Tetragonal HfZrGa2 from first principles

The starting structure is a calculated one from the Open Quantum Materials Database.

Method
The geometry is from r2SCAN (our DFT code, 500 eV cutoff) under symmetry constraints. Single-point runs followed with the hybrid HSE06 (our DFT code). Values from PBEsol (our DFT code) and the machine-learned potential MACE-MPA-0 follow a separate relaxation.

Computing times, on virtual CPUs of a shared AMD EPYC server
Method | k-points | One run
r2SCAN (our DFT code) | 9×9×9 | 2.1 min on 1 CPU
r2SCAN (VASP) | 9×9×9 | not given
PBEsol (our DFT code) | 9×9×9 | 52 s on 2 CPUs
MGGAC (VASP) | 9×9×9 | not given
r2SCAN+rVV10 (our DFT code) | 9×9×9 | 85 s on 1 CPU
HSE06 (our DFT code) | 9×9×9 | 72 s on 16 CPUs
MACE-MPA-0 | n/a | under 1 s on 1 CPU
One run is the wall time to compute the 8-atom cell from scratch, at fixed geometry with those k-points, plus any analysis of its bands, orbitals and charges, which differs between methods.

HSE06 tends to make a metal's bands too wide and its moments too large, so a GGA is often nearer to measurement. The density of states is a broadened average over interpolated bands, and can be 20% or more from the value at the Fermi level itself.

Structure
Tetragonal, I-4m2 (No. 119), with a = 3.851 Å, c = 20.303 Å
Ga 4e (0, 0, 0.3342), 4f (1/2, 0, 0.0857)
Zr 4f (0, 1/2, 0.0535)
Hf 4e (0, 0, 0.1977)

Stability
At 0 K, PBEsol finds no imaginary vibration at the zone centre.

Properties
Property | r2SCAN | HSE06 | PBEsol | MACE-MPA-0
Formation energy (eV/atom) | −0.668 | n/a | −0.630 | −0.590
Volume per atom (Å³) | 18.82 | n/a | 18.42 | 18.94
Bulk modulus (GPa) | n/a | n/a | 129 | 105
Density of states at E_F (states/eV per atom) | 0.47 | 0.37 | 0.52 | n/a
Shear modulus (GPa) | n/a | n/a | 82 | 62
Debye temperature from elasticity (K) | n/a | n/a | 373 | 325
Highest phonon at Γ (cm⁻¹) | n/a | n/a | 259 | 206

It has no band gap in r2SCAN, and the states at the Fermi level are mainly Zr d and Hf d. It has none in HSE06 either.